Relaxed structures: GeC

The crystal structure of GeC was changed from R3m to WC type, rocksalt or P42/mnm. The composition was held, and the atoms and the lattice relaxed within each structure's symmetry.

GeC (R3m), relaxed in PBEsol+D3(BJ) (VASP):
{"group": "R3m", "cell": {"a": 3.226, "c": 71.359}, "sites": [["C", "3a", 0, 0, 0.028], ["C", "3a", 0, 0, 0.1021], ["C", "3a", 0, 0, 0.1762], ["C", "3a", 0, 0, 0.2503], ["C", "3a", 0, 0, 0.3244], ["C", "3a", 0, 0, 0.4726], ["C", "3a", 0, 0, 0.6207], ["C", "3a", 0, 0, 0.7318], ["C", "3a", 0, 0, 0.88], ["Ge", "3a", 0, 0, 0.0003], ["Ge", "3a", 0, 0, 0.0744], ["Ge", "3a", 0, 0, 0.1485], ["Ge", "3a", 0, 0, 0.2226], ["Ge", "3a", 0, 0, 0.2966], ["Ge", "3a", 0, 0, 0.4447], ["Ge", "3a", 0, 0, 0.5929], ["Ge", "3a", 0, 0, 0.704], ["Ge", "3a", 0, 0, 0.8521]]}

GeC (R3m), relaxed in MS-PBEl (VASP):
{"group": "R3m", "cell": {"a": 3.228, "c": 71.388}, "sites": [["C", "3a", 0, 0, 0.1201], ["C", "3a", 0, 0, 0.2682], ["C", "3a", 0, 0, 0.379], ["C", "3a", 0, 0, 0.5276], ["C", "3a", 0, 0, 0.6755], ["C", "3a", 0, 0, 0.7496], ["C", "3a", 0, 0, 0.8241], ["C", "3a", 0, 0, 0.898], ["C", "3a", 0, 0, 0.972], ["Ge", "3a", 0, 0, 0.1481], ["Ge", "3a", 0, 0, 0.296], ["Ge", "3a", 0, 0, 0.4069], ["Ge", "3a", 0, 0, 0.5554], ["Ge", "3a", 0, 0, 0.7031], ["Ge", "3a", 0, 0, 0.7774], ["Ge", "3a", 0, 0, 0.8518], ["Ge", "3a", 0, 0, 0.9257], ["Ge", "3a", 0, 0, 0.9997]]}

GeC (R3m), relaxed in LAK (VASP):
{"group": "R3m", "cell": {"a": 3.27, "c": 72.306}, "sites": [["C", "3a", 0, 0, 0.028], ["C", "3a", 0, 0, 0.1021], ["C", "3a", 0, 0, 0.1762], ["C", "3a", 0, 0, 0.2503], ["C", "3a", 0, 0, 0.3244], ["C", "3a", 0, 0, 0.4726], ["C", "3a", 0, 0, 0.6208], ["C", "3a", 0, 0, 0.7318], ["C", "3a", 0, 0, 0.88], ["Ge", "3a", 0, 0, 0.0003], ["Ge", "3a", 0, 0, 0.0744], ["Ge", "3a", 0, 0, 0.1484], ["Ge", "3a", 0, 0, 0.2225], ["Ge", "3a", 0, 0, 0.2966], ["Ge", "3a", 0, 0, 0.4447], ["Ge", "3a", 0, 0, 0.5929], ["Ge", "3a", 0, 0, 0.704], ["Ge", "3a", 0, 0, 0.8521]]}

GeC (P-6m2), unstable to distortion according to a learned potential, relaxed in PBEsol+D3(BJ) (VASP):
{"group": "P-6m2", "cell": {"a": 3.017, "c": 2.754}, "sites": [["C", "1d", "1/3", "2/3", 0.5], ["Ge", "1a", 0, 0, 0]]}

GeC (P-6m2), unstable to distortion according to a learned potential, relaxed in MS-PBEl (VASP):
{"group": "P-6m2", "cell": {"a": 3.058, "c": 2.763}, "sites": [["C", "1d", "1/3", "2/3", 0.5], ["Ge", "1a", 0, 0, 0]]}

GeC (P-6m2), unstable to distortion according to a learned potential, relaxed in LAK (VASP):
{"group": "P-6m2", "cell": {"a": 3.085, "c": 2.756}, "sites": [["C", "1d", "1/3", "2/3", 0.5], ["Ge", "1a", 0, 0, 0]]}

GeC (Fm-3m), relaxed in PBEsol+D3(BJ) (VASP):
{"group": "Fm-3m", "cell": {"a": 4.329}, "sites": [["C", "4b", 0, 0, 0.5], ["Ge", "4a", 0, 0, 0]]}

GeC (Fm-3m), relaxed in MS-PBEl (VASP):
{"group": "Fm-3m", "cell": {"a": 4.366}, "sites": [["C", "4b", 0, 0, 0.5], ["Ge", "4a", 0, 0, 0]]}

GeC (P42/mnm), relaxed in PBEsol+D3(BJ) (VASP):
{"group": "P4_2/mnm", "cell": {"a": 5.572, "c": 3.229}, "sites": [["C", "4g", 0.1816, 0.8184, 0], ["Ge", "4f", 0.1788, 0.1788, 0]]}

GeC (P42/mnm), relaxed in LAK (VASP):
{"group": "P4_2/mnm", "cell": {"a": 5.643, "c": 3.264}, "sites": [["C", "4g", 0.1815, 0.8185, 0], ["Ge", "4f", 0.1782, 0.1782, 0]]}
